Tetragonal WPt2Cu from first principles

The starting structure is a calculated one from the Alexandria database (agm001118657).

The geometry is from r2SCAN (VASP, 500 eV cutoff) under symmetry constraints. Values from PBEsol (VASP) and the machine-learned potential PET-MAD-S 1.6 follow a separate relaxation.

Computing times, on virtual CPUs of a shared Intel Xeon server
Method | k-points | One run
r2SCAN (VASP) | 14×14×5 | not given
r2SCAN (GPAW) | 14×14×5 | 50 s on 8 CPUs
PBEsol (VASP) | 14×14×5 | not given
PET-MAD-S 1.6 | n/a | under 1 s on 1 CPU
One run is the wall time to compute the 4-atom cell from scratch, at fixed geometry with those k-points, plus any analysis of its bands, orbitals and charges, which differs between methods.

The Fermi velocity is from interpolated bands, which at times puts it 10 to 20% too low. The density of states is a broadened average over interpolated bands, and can be 20% or more from the value at the Fermi level itself.

Property | r2SCAN | PBEsol | PET-MAD-S 1.6
Formation energy (eV/atom) | −0.269 | −0.281 | −0.284
Volume per atom (Å³) | 14.41 | 14.17 | 14.46
Bulk modulus (GPa) | n/a | 260 | 212
Density of states at E_F (states/eV per atom) | 0.43 | 0.44 | n/a
Shear modulus (GPa) | n/a | 121 | 110
Debye temperature from elasticity (K) | n/a | 350 | 334
Highest phonon at Γ (cm⁻¹) | n/a | 221 | 211
Mean Fermi velocity (10⁵ m/s) | 6.1 | 5.9 | n/a

It has no band gap in r2SCAN, and the states at the Fermi level are mainly Pt d and W d. The force field EAM disagrees on the shear modulus, giving 48 GPa.

At 0 K, PBEsol finds no imaginary vibration at the zone centre.

The crystal is tetragonal (P4/mmm). Its primitive cell in POSCAR format:
WPt2Cu
1.0
2.7805 0 0
0 2.7805 0
0 0 7.4553
Cu W Pt
1 1 2
Direct
0 0 0.5
0 0 0
0.5 0.5 0.2566
0.5 0.5 0.7434